Relaxed structures: MgScIr4Ga2

The amount of Sn in MgScIr4Ga2 was varied, by putting it in place of one Ga atom (site 2 of 2) in cells of 32 and 16 atoms. In each cell the atoms and the lattice relaxed.

MgScIr4Ga2 (P4/mmm), relaxed in PBEsol (our DFT code):
{"group": "P4/mmm", "cell": {"a": 4.323, "c": 6.146}, "sites": [["Ga", "1b", 0, 0, 0.5], ["Ga", "1c", 0.5, 0.5, 0], ["Ir", "4i", 0, 0.5, 0.2551], ["Mg", "1d", 0.5, 0.5, 0.5], ["Sc", "1a", 0, 0, 0]]}

MgScIr4Ga2 (P4/mmm), relaxed in LDA (VASP):
{"group": "P4/mmm", "cell": {"a": 4.298, "c": 6.112}, "sites": [["Ga", "1b", 0, 0, 0.5], ["Ga", "1c", 0.5, 0.5, 0], ["Ir", "4i", 0, 0.5, 0.2552], ["Mg", "1d", 0.5, 0.5, 0.5], ["Sc", "1a", 0, 0, 0]]}

MgScIr4Ga2 (P4/mmm), relaxed in r2SCAN+SOC (our DFT code):
{"group": "P4/mmm", "cell": {"a": 4.341, "c": 6.165}, "sites": [["Ga", "1b", 0, 0, 0.5], ["Ga", "1c", 0.5, 0.5, 0], ["Ir", "4i", 0, 0.5, 0.2557], ["Mg", "1d", 0.5, 0.5, 0.5], ["Sc", "1a", 0, 0, 0]]}

MgScIr4Ga2 (P4/mmm), relaxed in HSE06 (our DFT code):
{"group": "P4/mmm", "cell": {"a": 4.335, "c": 6.149}, "sites": [["Ga", "1b", 0, 0, 0.5], ["Ga", "1c", 0.5, 0.5, 0], ["Ir", "4i", 0, 0.5, 0.2554], ["Mg", "1d", 0.5, 0.5, 0.5], ["Sc", "1a", 0, 0, 0]]}

MgScIr4Ga2 (P4/mmm), relaxed in HSE03 (our DFT code):
{"group": "P4/mmm", "cell": {"a": 4.338, "c": 6.155}, "sites": [["Ga", "1b", 0, 0, 0.5], ["Ga", "1c", 0.5, 0.5, 0], ["Ir", "4i", 0, 0.5, 0.2554], ["Mg", "1d", 0.5, 0.5, 0.5], ["Sc", "1a", 0, 0, 0]]}

Sn substituting for Ga (site 2 of 2) in MgScIr4Ga2 (P4/mmm), 12.5% Sn, relaxed in r2SCAN (our DFT code):
{"group": "I4/mmm", "cell": {"a": 8.726, "c": 12.361}, "sites": [["Ga", "2a", 0, 0, 0], ["Ga", "4c", 0, 0.5, 0], ["Ga", "8f", 0.25, 0.25, 0.25], ["Ir", "16n", 0, 0.2501, 0.1278], ["Ir", "16n", 0, 0.2539, 0.3707], ["Mg", "4d", 0, 0.5, 0.25], ["Mg", "4e", 0, 0, 0.2489], ["Sc", "8h", 0.2478, 0.2478, 0], ["Sn", "2b", 0, 0, 0.5]]}

Sn substituting for Ga (site 2 of 2) in MgScIr4Ga2 (P4/mmm), 12.5% Sn, relaxed in PBEsol (our DFT code):
{"group": "I4/mmm", "cell": {"a": 8.693, "c": 12.318}, "sites": [["Ga", "2a", 0, 0, 0], ["Ga", "4c", 0, 0.5, 0], ["Ga", "8f", 0.25, 0.25, 0.25], ["Ir", "16n", 0, 0.2501, 0.1275], ["Ir", "16n", 0, 0.2541, 0.3709], ["Mg", "4d", 0, 0.5, 0.25], ["Mg", "4e", 0, 0, 0.249], ["Sc", "8h", 0.2479, 0.2479, 0], ["Sn", "2b", 0, 0, 0.5]]}

Sn substituting for Ga (site 2 of 2) in MgScIr4Ga2 (P4/mmm), 12.5% Sn, relaxed in r2SCAN+SOC (our DFT code):
{"group": "I4/mmm", "cell": {"a": 8.73, "c": 12.355}, "sites": [["Ga", "2a", 0, 0, 0], ["Ga", "4c", 0, 0.5, 0], ["Ga", "8f", 0.25, 0.25, 0.25], ["Ir", "16n", 0, 0.2501, 0.1278], ["Ir", "16n", 0, 0.2539, 0.3706], ["Mg", "4d", 0, 0.5, 0.25], ["Mg", "4e", 0, 0, 0.2489], ["Sc", "8h", 0.2479, 0.2479, 0], ["Sn", "2b", 0, 0, 0.5]]}

Sn substituting for Ga (site 2 of 2) in MgScIr4Ga2 (P4/mmm), 12.5% Sn, relaxed in HSE06 (our DFT code):
{"group": "I4/mmm", "cell": {"a": 8.712, "c": 12.329}, "sites": [["Ga", "2a", 0, 0, 0], ["Ga", "4c", 0, 0.5, 0], ["Ga", "8f", 0.25, 0.25, 0.25], ["Ir", "16n", 0, 0.2502, 0.1277], ["Ir", "16n", 0, 0.2535, 0.371], ["Mg", "4d", 0, 0.5, 0.25], ["Mg", "4e", 0, 0, 0.2487], ["Sc", "8h", 0.2479, 0.2479, 0], ["Sn", "2b", 0, 0, 0.5]]}

Sn substituting for Ga (site 2 of 2) in MgScIr4Ga2 (P4/mmm), 25% Sn, relaxed in r2SCAN (our DFT code):
{"group": "I4/mmm", "cell": {"a": 6.203, "c": 12.383}, "sites": [["Ga", "2b", 0, 0, 0.5], ["Ga", "4d", 0, 0.5, 0.25], ["Ir", "16m", 0.2452, 0.2452, 0.3709], ["Mg", "4e", 0, 0, 0.2471], ["Sc", "4c", 0, 0.5, 0], ["Sn", "2a", 0, 0, 0]]}

Sn substituting for Ga (site 2 of 2) in MgScIr4Ga2 (P4/mmm), 25% Sn, relaxed in PBEsol (our DFT code):
{"group": "I4/mmm", "cell": {"a": 6.178, "c": 12.344}, "sites": [["Ga", "2b", 0, 0, 0.5], ["Ga", "4d", 0, 0.5, 0.25], ["Ir", "16m", 0.2449, 0.2449, 0.371], ["Mg", "4e", 0, 0, 0.2467], ["Sc", "4c", 0, 0.5, 0], ["Sn", "2a", 0, 0, 0]]}

Sn substituting for Ga (site 2 of 2) in MgScIr4Ga2 (P4/mmm), 25% Sn, relaxed in LDA (VASP):
{"group": "I4/mmm", "cell": {"a": 6.142, "c": 12.279}, "sites": [["Ga", "2b", 0, 0, 0.5], ["Ga", "4d", 0, 0.5, 0.25], ["Ir", "16m", 0.2448, 0.2448, 0.3709], ["Mg", "4e", 0, 0, 0.2466], ["Sc", "4c", 0, 0.5, 0], ["Sn", "2a", 0, 0, 0]]}

Sn substituting for Ga (site 2 of 2) in MgScIr4Ga2 (P4/mmm), 25% Sn, relaxed in r2SCAN+SOC (our DFT code):
{"group": "I4/mmm", "cell": {"a": 6.205, "c": 12.385}, "sites": [["Ga", "2b", 0, 0, 0.5], ["Ga", "4d", 0, 0.5, 0.25], ["Ir", "16m", 0.2451, 0.2451, 0.3708], ["Mg", "4e", 0, 0, 0.247], ["Sc", "4c", 0, 0.5, 0], ["Sn", "2a", 0, 0, 0]]}

Sn substituting for Ga (site 2 of 2) in MgScIr4Ga2 (P4/mmm), 25% Sn, relaxed in HSE06 (our DFT code):
{"group": "I4/mmm", "cell": {"a": 6.192, "c": 12.348}, "sites": [["Ga", "2b", 0, 0, 0.5], ["Ga", "4d", 0, 0.5, 0.25], ["Ir", "16m", 0.2458, 0.2458, 0.3712], ["Mg", "4e", 0, 0, 0.2478], ["Sc", "4c", 0, 0.5, 0], ["Sn", "2a", 0, 0, 0]]}

Sn substituting for Ga (site 2 of 2) in MgScIr4Ga2 (P4/mmm), 25% Sn, relaxed in HSE03 (our DFT code):
{"group": "I4/mmm", "cell": {"a": 6.197, "c": 12.359}, "sites": [["Ga", "2b", 0, 0, 0.5], ["Ga", "4d", 0, 0.5, 0.25], ["Ir", "16m", 0.2457, 0.2457, 0.3712], ["Mg", "4e", 0, 0, 0.2477], ["Sc", "4c", 0, 0.5, 0], ["Sn", "2a", 0, 0, 0]]}
